Relaxed structures: MgZnGaAl2

In MgZnGaAl2, every Ga atom was replaced by Si, In or Sn. Each began in the structure of MgZnGaAl2, and the atoms and the lattice relaxed within its symmetry.

MgZnGaAl2 (I4mm), relaxed in PBEsol:
{"group": "I4mm", "cell": {"a": 3.975, "c": 11.337}, "sites": [["Al", "4b", 0, 0.5, 0.2394], ["Ga", "2a", 0, 0, 0.3874], ["Mg", "2a", 0, 0, 0.9982], ["Zn", "2a", 0, 0, 0.5969]]}

MgZnGaAl2 (I4mm), relaxed in r2SCAN+SOC:
{"group": "I4mm", "cell": {"a": 3.986, "c": 11.314}, "sites": [["Al", "4b", 0, 0.5, 0.2393], ["Ga", "2a", 0, 0, 0.3863], ["Mg", "2a", 0, 0, 0.9997], ["Zn", "2a", 0, 0, 0.5967]]}

MgZnSiAl2 (I4mm), relaxed in PBEsol:
{"group": "I4mm", "cell": {"a": 4.03, "c": 10.827}, "sites": [["Al", "4b", 0, 0.5, 0.2396], ["Mg", "2a", 0, 0, 0.0001], ["Si", "2a", 0, 0, 0.3839], ["Zn", "2a", 0, 0, 0.5982]]}

MgZnSiAl2 (I4mm), relaxed in r2SCAN+SOC:
{"group": "I4mm", "cell": {"a": 4.034, "c": 10.827}, "sites": [["Al", "4b", 0, 0.5, 0.2387], ["Mg", "2a", 0, 0, 0.0038], ["Si", "2a", 0, 0, 0.3828], ["Zn", "2a", 0, 0, 0.5975]]}

MgZnInAl2 (I4mm), relaxed in PBEsol:
{"group": "I4mm", "cell": {"a": 4.057, "c": 12.051}, "sites": [["Al", "4b", 0, 0.5, 0.2264], ["In", "2a", 0, 0, 0.3873], ["Mg", "2a", 0, 0, 0.0222], ["Zn", "2a", 0, 0, 0.5991]]}

MgZnInAl2 (I4mm), relaxed in r2SCAN+SOC:
{"group": "I4mm", "cell": {"a": 4.071, "c": 12.082}, "sites": [["Al", "4b", 0, 0.5, 0.2252], ["In", "2a", 0, 0, 0.3857], ["Mg", "2a", 0, 0, 0.0272], ["Zn", "2a", 0, 0, 0.5981]]}

MgZnSnAl2 (I4mm), relaxed in PBEsol:
{"group": "I4mm", "cell": {"a": 4.168, "c": 11.702}, "sites": [["Al", "4b", 0, 0.5, 0.2261], ["Mg", "2a", 0, 0, 0.0203], ["Sn", "2a", 0, 0, 0.3855], ["Zn", "2a", 0, 0, 0.6034]]}

MgZnSnAl2 (I4mm), relaxed in r2SCAN+SOC:
{"group": "I4mm", "cell": {"a": 4.185, "c": 11.675}, "sites": [["Al", "4b", 0, 0.5, 0.2252], ["Mg", "2a", 0, 0, 0.0244], ["Sn", "2a", 0, 0, 0.384], ["Zn", "2a", 0, 0, 0.6027]]}

MgZnSiAl2 (I4mm), held on the lattice of MgZnGaAl2, relaxed in r2SCAN:
{"group": "I4mm", "cell": {"a": 3.986, "c": 11.315}, "sites": [["Al", "4b", 0, 0.5, 0.2382], ["Mg", "2a", 0, 0, 0.0072], ["Si", "2a", 0, 0, 0.3829], ["Zn", "2a", 0, 0, 0.595]]}

MgZnSiAl2 (I4mm), held on the lattice of MgZnGaAl2, relaxed in PBEsol:
{"group": "I4mm", "cell": {"a": 3.975, "c": 11.337}, "sites": [["Al", "4b", 0, 0.5, 0.2397], ["Mg", "2a", 0, 0, 0.0013], ["Si", "2a", 0, 0, 0.3848], ["Zn", "2a", 0, 0, 0.5959]]}

MgZnSiAl2 (I4mm), held on the lattice of MgZnGaAl2, relaxed in r2SCAN+SOC:
{"group": "I4mm", "cell": {"a": 3.985, "c": 11.314}, "sites": [["Al", "4b", 0, 0.5, 0.2382], ["Mg", "2a", 0, 0, 0.0072], ["Si", "2a", 0, 0, 0.3829], ["Zn", "2a", 0, 0, 0.5949]]}
